Relaxed structures: MgZnO2

One point defect at a time was put into MgZnO2: O vacancy (site 5 of 6); Mg vacancy (site 1 of 3). The perfect cell has 24 atoms. Its lattice was held, and the atoms relaxed.

A neutral O vacancy (site 5 of 6) in MgZnO2 (Cm), 24-atom cell, relaxed in PBEsol (VASP):
23
Lattice="0.0002 -3.2681 5.1653 -0.0002 -3.2681 -5.1653 8.4331 1.634 0.0003" pbc="T T T"
Zn 6.632 -1.633 -2.773
Mg 3.776 -3.276 -2.606
Zn 0.916 -1.636 -2.55
O 4.736 -1.632 -2.073
O 1.898 -3.266 -1.968
O 7.47 -3.257 -1.901
O 7.471 -0.01 -1.901
Mg 4.742 -1.635 -0.067
Mg 4.666 -4.899 0.011
Mg 1.818 -3.263 0.02
Mg 1.85 -0.007 0.021
Zn 7.436 -3.408 0.119
Zn 7.431 0.137 0.119
O 0.926 -4.913 0.622
O 3.751 -3.248 0.561
O 0.915 -1.624 0.629
O 6.59 -1.637 0.625
O 3.768 -0.018 0.567
Mg 3.775 -3.258 2.553
Zn 0.917 -1.633 2.623
Zn 6.572 -1.634 2.605
O 1.897 -3.271 3.194
O 4.681 -1.634 3.211

A neutral Mg vacancy (site 1 of 3) in MgZnO2 (Cm), 24-atom cell, spin-polarized, relaxed in PBEsol (VASP):
23
Lattice="0.0002 -3.2681 5.1653 -0.0002 -3.2681 -5.1653 8.4331 1.634 0.0003" pbc="T T T"
O 6.597 -1.63 -4.535
Zn 0.952 -1.637 -2.591
Zn 6.563 -1.633 -2.557
O 1.693 -3.269 -1.954
O 7.489 -3.271 -1.967
O 7.511 0.008 -1.975
O 4.785 -1.516 -1.933
Mg 1.893 -3.267 0.001
Zn 7.52 -3.263 0.03
Mg 4.69 -1.682 0.034
Mg 1.82 -0.003 0.031
Zn 7.5 -0.006 0.025
Mg 4.696 -4.865 0.064
O 3.742 -0.005 0.231
O 0.951 -4.887 0.605
O 0.937 -1.651 0.603
O 6.58 -1.639 0.626
O 3.738 -3.268 0.671
Zn 0.935 -1.63 2.573
Zn 6.553 -1.63 2.601
Mg 3.702 -3.262 2.652
O 1.801 -3.264 3.196
O 4.791 -1.752 3.258
